Relaxed structures: Ag2O3

One point defect at a time was put into Ag2O3: O vacancy (2-fold site); Ag vacancy. The perfect cell has 30 atoms. Its lattice was held, and the atoms relaxed.

Ag2O3 (Fdd2), relaxed in PBEsol (VASP):
{"group": "Fdd2", "cell": {"a": 10.437, "b": 12.825, "c": 3.684}, "sites": [["Ag", "16b", 0.1174, 0.2033, 0.4996], ["O", "8a", 0, 0, 0.5878], ["O", "16b", 0.0166, 0.3324, 0.6174]]}

A neutral O vacancy (2-fold site) in Ag2O3 (Fdd2), 30-atom cell, relaxed in PBEsol (VASP):
29
Lattice="5.2187 0 5.5257 5.2187 0 -5.5257 -5.2187 6.4124 0" pbc="T T T"
O 2.609 3.206 -4.958
Ag 3.99 2.643 -3.69
Ag 1.228 3.77 -3.69
O 2.886 1.035 -3.249
O 2.333 5.377 -3.249
Ag 6.438 0.591 -2.787
Ag -1.22 5.821 -2.787
O 5.32 2.18 -2.247
O -0.101 4.232 -2.247
O 8.024 1.051 -1.358
O -2.806 5.362 -1.358
O 2.609 3.206 -1.231
Ag 1.388 0.601 -0.945
Ag 3.831 5.811 -0.945
O 0.178 2.13 -0.398
O 5.04 4.282 -0.398
O 5.219 0 -0.301
Ag 3.992 2.602 0.018
Ag 1.227 3.811 0.018
O 2.751 1.059 0.494
O 2.468 5.353 0.494
Ag 6.633 0.591 0.922
Ag -1.414 5.821 0.922
O 5.401 2.121 1.413
O -0.182 4.291 1.413
O 2.609 3.206 2.464
O 5.219 0 3.337
Ag 3.996 2.596 3.711
Ag 1.222 3.817 3.711

A neutral Ag vacancy in Ag2O3 (Fdd2), 30-atom cell, spin-polarized, relaxed in PBEsol (VASP):
29
Lattice="5.2187 0 5.5257 5.2187 0 -5.5257 -5.2187 6.4124 0" pbc="T T T"
O 2.603 3.202 -4.939
O -0.022 6.39 -4.02
Ag 4.004 2.615 -3.708
Ag 1.215 3.802 -3.69
O 2.429 5.374 -3.26
O 2.787 1.076 -3.177
Ag 6.603 0.616 -2.808
Ag -1.409 5.8 -2.769
O 5.363 2.121 -2.305
O -0.172 4.274 -2.273
O 7.989 1.078 -1.382
O -2.825 5.33 -1.355
O 2.871 3.091 -0.97
Ag 3.823 5.833 -0.954
Ag 1.361 0.572 -0.927
O 0.234 2.169 -0.46
O 4.868 4.221 -0.525
O 5.245 0.043 -0.335
Ag 1.367 3.763 0.065
O 2.685 1.055 0.454
O 2.464 5.399 0.496
Ag -1.396 5.858 0.861
Ag 6.606 0.643 0.951
O -0.157 4.273 1.33
O 5.464 2.137 1.555
O 2.555 3.223 2.505
O 5.203 0.015 3.314
Ag 4 2.616 3.672
Ag 1.137 3.784 3.726
